Relaxed structures: Bi4Sb2S2Te7

Sheets with different numbers of (010) layers were taken from layered Bi4Sb2S2Te7, stacked as in the bulk. Indices refer to the conventional cell of the ordered crystal (P1). Each sheet stands free in vacuum, and its atoms and in-plane lattice relaxed.

A sheet of Bi4Sb2S2Te7 (P1), 1 layer, relaxed in rVV10:
15
Lattice="11.4668 -0.0056 0 -0.8103 4.2396 0 0 0 20.5599" pbc="T T F"
Te 2.403 0.459 6.533
Te 9.97 1.906 6.493
Te 5.61 3.269 6.593
Bi 8.188 3.762 8.222
Sb 0.855 2.361 8.288
Bi 4.806 0.919 8.451
Te 7.383 1.411 10.35
S 3.277 2.824 10.253
Te 10.65 4.233 10.323
Bi 2.645 0.506 12.152
Sb 5.622 3.272 12.301
Bi 9.856 1.884 12.456
S 4.97 0.95 13.599
Te 1.046 2.397 14.009
Te 7.971 3.721 14.119

A sheet of Bi4Sb2S2Te7 (P1), 2 layers, relaxed in rVV10:
30
Lattice="11.5132 -0.0112 0 -0.8156 4.2569 0 0 0 30.7004" pbc="T T F"
Te 2.409 0.472 6.497
Te 9.997 1.919 6.481
Te 5.632 3.293 6.574
Bi 8.216 3.789 8.199
Sb 0.869 2.385 8.251
Bi 4.818 0.931 8.416
S 3.271 2.843 10.212
Te 0.012 0.014 10.276
Te 7.382 1.417 10.328
Bi 2.665 0.521 12.119
Sb 5.628 3.31 12.272
Bi 9.898 1.902 12.367
S 4.981 0.954 13.597
Te 1.021 2.412 13.963
Te 8.027 3.749 14.048
Te 3.49 2.873 16.657
Te 7.308 1.396 16.763
Te 10.59 4.225 16.763
Bi 2.5 0.472 18.375
Sb 5.794 3.309 18.532
Bi 9.767 1.86 18.628
S 8.251 3.778 20.429
Te 4.914 0.938 20.524
Te 0.85 2.371 20.5
Bi 7.594 1.449 22.335
Sb 10.581 4.208 22.438
Bi 3.303 2.833 22.647
S 9.932 1.9 23.739
Te 5.991 3.348 24.178
Te 2.222 0.418 24.283
